Relaxed structures: WCo3Al2

In WCo3Al2, every W atom was replaced by Nb or Ta. Each began in the structure of WCo3Al2, and the atoms and the lattice relaxed within its symmetry.

WCo3Al2 (P4/mmm), relaxed in LDA (GPAW):
{"group": "P4/mmm", "cell": {"a": 2.716, "c": 9.284}, "sites": [["Al", "2g", 0, 0, 0.344], ["Co", "1d", 0.5, 0.5, 0.5], ["Co", "2h", 0.5, 0.5, 0.1859], ["W", "1a", 0, 0, 0]]}

WCo3Al2 (P4/mmm), relaxed in TM (VASP):
{"group": "P4/mmm", "cell": {"a": 2.74, "c": 9.357}, "sites": [["Al", "2g", 0, 0, 0.3446], ["Co", "1d", 0.5, 0.5, 0.5], ["Co", "2h", 0.5, 0.5, 0.1877], ["W", "1a", 0, 0, 0]]}

NbCo3Al2 (P4/mmm), relaxed in TM (VASP):
{"group": "P4/mmm", "cell": {"a": 2.777, "c": 9.376}, "sites": [["Al", "2g", 0, 0, 0.345], ["Co", "1d", 0.5, 0.5, 0.5], ["Co", "2h", 0.5, 0.5, 0.1928], ["Nb", "1a", 0, 0, 0]]}

TaCo3Al2 (P4/mmm), relaxed in TM (VASP):
{"group": "P4/mmm", "cell": {"a": 2.781, "c": 9.357}, "sites": [["Al", "2g", 0, 0, 0.345], ["Co", "1d", 0.5, 0.5, 0.5], ["Co", "2h", 0.5, 0.5, 0.1919], ["Ta", "1a", 0, 0, 0]]}
